Relaxed structures: AlNbO4

In AlNbO4, every Al atom was replaced by Ga or In. Each began in the structure of AlNbO4, and the atoms and the lattice relaxed within its symmetry.

AlNbO4 (P21212), relaxed in r2SCAN (our DFT code):
{"group": "P2_12_12", "cell": {"a": 4.495, "b": 4.947, "c": 5.488}, "sites": [["Al", "2a", 0, 0, 0.5843], ["Nb", "2b", 0, 0.5, 0.8832], ["O", "4c", 0.2248, 0.1596, 0.861], ["O", "4c", 0.2343, 0.6739, 0.6265]]}

AlNbO4 (P21212), relaxed in LDA (VASP):
{"group": "P2_12_12", "cell": {"a": 4.475, "b": 4.937, "c": 5.477}, "sites": [["Al", "2a", 0, 0, 0.5833], ["Nb", "2b", 0, 0.5, 0.8841], ["O", "4c", 0.2247, 0.1568, 0.8581], ["O", "4c", 0.2367, 0.6763, 0.6258]]}

AlNbO4 (P21212), relaxed in MS1 (VASP):
{"group": "P2_12_12", "cell": {"a": 4.508, "b": 4.957, "c": 5.5}, "sites": [["Al", "2a", 0, 0, 0.585], ["Nb", "2b", 0, 0.5, 0.8821], ["O", "4c", 0.2238, 0.1602, 0.8617], ["O", "4c", 0.2335, 0.6734, 0.6262]]}

GaNbO4 (P21212), relaxed in PBEsol (our DFT code):
{"group": "P2_12_12", "cell": {"a": 4.621, "b": 4.944, "c": 5.629}, "sites": [["Ga", "2a", 0, 0, 0.5619], ["Nb", "2b", 0, 0.5, 0.9021], ["O", "4c", 0.2249, 0.676, 0.639], ["O", "4c", 0.235, 0.171, 0.8669]]}

GaNbO4 (P21212), relaxed in LDA (VASP):
{"group": "P2_12_12", "cell": {"a": 4.596, "b": 4.96, "c": 5.579}, "sites": [["Ga", "2a", 0, 0, 0.5658], ["Nb", "2b", 0, 0.5, 0.901], ["O", "4c", 0.2293, 0.676, 0.6378], ["O", "4c", 0.231, 0.1666, 0.8614]]}

GaNbO4 (P21212), relaxed in MS1 (VASP):
{"group": "P2_12_12", "cell": {"a": 4.677, "b": 4.901, "c": 5.746}, "sites": [["Ga", "2a", 0, 0, 0.5425], ["Nb", "2b", 0, 0.5, 0.9082], ["O", "4c", 0.2161, 0.6829, 0.6376], ["O", "4c", 0.2451, 0.1787, 0.8729]]}

InNbO4 (P21212), relaxed in r2SCAN (our DFT code):
{"group": "P2_12_12", "cell": {"a": 4.812, "b": 5.168, "c": 5.861}, "sites": [["In", "2a", 0, 0, 0.5663], ["Nb", "2b", 0, 0.5, 0.9152], ["O", "4c", 0.214, 0.6638, 0.6596], ["O", "4c", 0.2437, 0.1832, 0.8782]]}

InNbO4 (P21212), relaxed in LDA (VASP):
{"group": "P2_12_12", "cell": {"a": 4.826, "b": 5.123, "c": 5.794}, "sites": [["In", "2a", 0, 0, 0.5581], ["Nb", "2b", 0, 0.5, 0.9233], ["O", "4c", 0.2157, 0.669, 0.6636], ["O", "4c", 0.2434, 0.1855, 0.8694]]}

InNbO4 (P21212), relaxed in MS1 (VASP):
{"group": "P2_12_12", "cell": {"a": 4.823, "b": 5.19, "c": 5.898}, "sites": [["In", "2a", 0, 0, 0.5684], ["Nb", "2b", 0, 0.5, 0.9152], ["O", "4c", 0.2131, 0.6621, 0.6594], ["O", "4c", 0.2435, 0.183, 0.8812]]}

GaNbO4 (P21212), held on the lattice of AlNbO4, relaxed in r2SCAN (our DFT code):
{"group": "P2_12_12", "cell": {"a": 4.495, "b": 4.947, "c": 5.488}, "sites": [["Ga", "2a", 0, 0, 0.5709], ["Nb", "2b", 0, 0.5, 0.8993], ["O", "4c", 0.2331, 0.6754, 0.6396], ["O", "4c", 0.2335, 0.1678, 0.8599]]}

GaNbO4 (P21212), held on the lattice of AlNbO4, relaxed in PBEsol (our DFT code):
{"group": "P2_12_12", "cell": {"a": 4.493, "b": 4.938, "c": 5.489}, "sites": [["Ga", "2a", 0, 0, 0.5686], ["Nb", "2b", 0, 0.5, 0.902], ["O", "4c", 0.2335, 0.6762, 0.6421], ["O", "4c", 0.2346, 0.1695, 0.8585]]}

GaNbO4 (P21212), held on the lattice of AlNbO4, relaxed in LDA (VASP):
{"group": "P2_12_12", "cell": {"a": 4.475, "b": 4.936, "c": 5.477}, "sites": [["Ga", "2a", 0, 0, 0.5678], ["Nb", "2b", 0, 0.5, 0.9029], ["O", "4c", 0.2331, 0.1672, 0.8535], ["O", "4c", 0.2366, 0.6784, 0.6417]]}

GaNbO4 (P21212), held on the lattice of AlNbO4, relaxed in MS1 (VASP):
{"group": "P2_12_12", "cell": {"a": 4.508, "b": 4.957, "c": 5.501}, "sites": [["Ga", "2a", 0, 0, 0.5687], ["Nb", "2b", 0, 0.5, 0.901], ["O", "4c", 0.2318, 0.6749, 0.6398], ["O", "4c", 0.2334, 0.1688, 0.8612]]}
